Relaxed structures: ScInSi2O7

In ScInSi2O7, one In atom in 4 was replaced by Zn, Cd or Sn. All runs used one cell of 44 atoms, in which the atoms and the lattice relaxed.

Cd substituting for In in ScInSi2O7 (C2), 1 in 4, spin-polarized, relaxed in PBEsol:
{"group": "C2", "cell": {"a": 12.647, "b": 8.612, "c": 10.238, "beta": 110.8}, "sites": [["Cd", "2b", 0, 0.9509, 0.5], ["In", "2a", 0, 0.4439, 0], ["In", "4c", 0.2498, 0.9445, 0.2499], ["O", "4c", 0.015, 0.2494, 0.8744], ["O", "4c", 0.0228, 0.7463, 0.3781], ["O", "4c", 0.0593, 0.4077, 0.6672], ["O", "4c", 0.0602, 0.9108, 0.167], ["O", "4c", 0.0651, 0.5978, 0.1707], ["O", "4c", 0.0788, 0.094, 0.6849], ["O", "4c", 0.1189, 0.2182, 0.3839], ["O", "4c", 0.1261, 0.7496, 0.8686], ["O", "4c", 0.1818, 0.5956, 0.5778], ["O", "4c", 0.1819, 0.0979, 0.0766], ["O", "4c", 0.1867, 0.4122, 0.0773], ["O", "4c", 0.2079, 0.9059, 0.5933], ["O", "4c", 0.2305, 0.7489, 0.3727], ["O", "4c", 0.2364, 0.2509, 0.8765], ["Sc", "2a", 0, 0.0638, 0], ["Sc", "2b", 0, 0.5636, 0.5], ["Sc", "4c", 0.2466, 0.5596, 0.2492], ["Si", "4c", 0.0098, 0.7533, 0.2133], ["Si", "4c", 0.0125, 0.2465, 0.7133], ["Si", "4c", 0.2401, 0.2535, 0.0379], ["Si", "4c", 0.2458, 0.7464, 0.539]]}

Sn substituting for In in ScInSi2O7 (C2), 1 in 4, spin-polarized, relaxed in r2SCAN:
{"group": "C2", "cell": {"a": 12.607, "b": 8.573, "c": 10.24, "beta": 109.99}, "sites": [["In", "2a", 0, 0.4474, 0], ["In", "4c", 0.249, 0.945, 0.2495], ["O", "4c", 0.0147, 0.2519, 0.876], ["O", "4c", 0.0168, 0.7491, 0.3777], ["O", "4c", 0.0592, 0.9099, 0.1695], ["O", "4c", 0.0596, 0.4054, 0.6681], ["O", "4c", 0.065, 0.5978, 0.1739], ["O", "4c", 0.0761, 0.0921, 0.6902], ["O", "4c", 0.1211, 0.2279, 0.3775], ["O", "4c", 0.1265, 0.7454, 0.8686], ["O", "4c", 0.182, 0.0981, 0.0763], ["O", "4c", 0.1828, 0.5929, 0.5756], ["O", "4c", 0.1879, 0.4114, 0.0787], ["O", "4c", 0.1969, 0.9034, 0.5883], ["O", "4c", 0.2342, 0.7491, 0.3755], ["O", "4c", 0.2386, 0.2528, 0.8783], ["Sc", "2a", 0, 0.0632, 0], ["Sc", "2b", 0, 0.5576, 0.5], ["Sc", "4c", 0.2476, 0.562, 0.2476], ["Si", "4c", 0.0074, 0.7526, 0.2141], ["Si", "4c", 0.0107, 0.2475, 0.7161], ["Si", "4c", 0.2414, 0.2532, 0.0381], ["Si", "4c", 0.2451, 0.7461, 0.5385], ["Sn", "2b", 0, 0.9448, 0.5]]}

Sn substituting for In in ScInSi2O7 (C2), 1 in 4, spin-polarized, relaxed in PBEsol:
{"group": "C2", "cell": {"a": 12.604, "b": 8.582, "c": 10.254, "beta": 110.31}, "sites": [["In", "2a", 0, 0.4468, 0], ["In", "4c", 0.249, 0.9451, 0.2495], ["O", "4c", 0.0158, 0.2507, 0.8771], ["O", "4c", 0.0181, 0.7473, 0.3786], ["O", "4c", 0.0593, 0.9109, 0.1692], ["O", "4c", 0.0601, 0.4073, 0.6682], ["O", "4c", 0.066, 0.5968, 0.1737], ["O", "4c", 0.0765, 0.0923, 0.6883], ["O", "4c", 0.1209, 0.2282, 0.3786], ["O", "4c", 0.1263, 0.7451, 0.8692], ["O", "4c", 0.1812, 0.097, 0.0759], ["O", "4c", 0.1822, 0.5928, 0.5757], ["O", "4c", 0.1879, 0.4122, 0.0791], ["O", "4c", 0.1971, 0.9053, 0.5882], ["O", "4c", 0.2327, 0.7486, 0.3737], ["O", "4c", 0.237, 0.2518, 0.8766], ["Sc", "2a", 0, 0.0628, 0], ["Sc", "2b", 0, 0.5583, 0.5], ["Sc", "4c", 0.2474, 0.5619, 0.2477], ["Si", "4c", 0.0085, 0.7523, 0.2145], ["Si", "4c", 0.0116, 0.2483, 0.7163], ["Si", "4c", 0.2405, 0.2529, 0.0373], ["Si", "4c", 0.2441, 0.7465, 0.5376], ["Sn", "2b", 0, 0.9456, 0.5]]}
